Computed properties of Ba2Ca2AgAu3Bi4 (Cm)

Ba2Ca2AgAu3Bi4 was built from BaCaAu2Sb2 (P-3m1) by replacing Sb by Bi, then replacing 25% of the Au by Ag in an ordered pattern.

PBEsol: plane-wave DFT (our DFT code), gave the structure
HSE06: hybrid DFT (our DFT code), at the PBEsol geometry
PET-OMat-S: machine-learned potential, relaxed for itself
r2SCAN: meta-GGA DFT (VASP), at the PBEsol geometry

Computing times, on virtual CPUs of a shared AMD EPYC server
Method | k-points | One run
PBEsol (our DFT code) | 7×7×7 | 4.6 min on 2 CPUs
r2SCAN (VASP) | 7×7×7 | not given
HSE06 (our DFT code) | 7×7×7 | 3.1 min on 16 CPUs
PET-OMat-S | n/a | under 1 s on 1 CPU
One run is the wall time to compute the 12-atom cell from scratch, at fixed geometry with those k-points, plus any analysis of its bands, orbitals and charges, which differs between methods.

HSE06 tends to make a metal's bands too wide and its moments too large, so a GGA is often nearer to measurement. The density of states is a broadened average over interpolated bands, and can be 20% or more from the value at the Fermi level itself.

The crystal is monoclinic, Cm (No. 8), with a = 18.706 Å, b = 4.809 Å, c = 8.384 Å, β = 115.6°. Its sites are Ca 2a (0.2463, 0, 0.220), 2a (0.7555, 0, 0.783); Bi 2a (0.3673, 0, 0.697), 2a (0.8740, 0, 0.219), 2a (0.6335, 0, 0.303), 2a (0.1283, 0, 0.783); Ba 2a (0.0005, 0, 0.999), 2a (0.4997, 0, 0.501); Ag 2a (0.1790, 0, 0.506); Au 2a (0.6399, 0, 0.973), 2a (0.8186, 0, 0.492), 2a (0.3575, 0, 0.024).

Property | Method and value
Formation energy (eV/atom) | PBEsol gives −0.717, PET-OMat-S gives −0.686
Volume per atom (Å³) | PBEsol gives 28.34, PET-OMat-S gives 30.31
Bulk modulus (GPa) | PET-OMat-S gives 39
Density of states within 0.4 eV of E_F (states/eV per atom) | PBEsol gives 0.16, HSE06 gives 0.07, r2SCAN gives 0.10

It has no band gap in PBEsol. It has none in HSE06 either.

At 0 K, PET-OMat-S finds no imaginary vibration in a supercell of 48 atoms.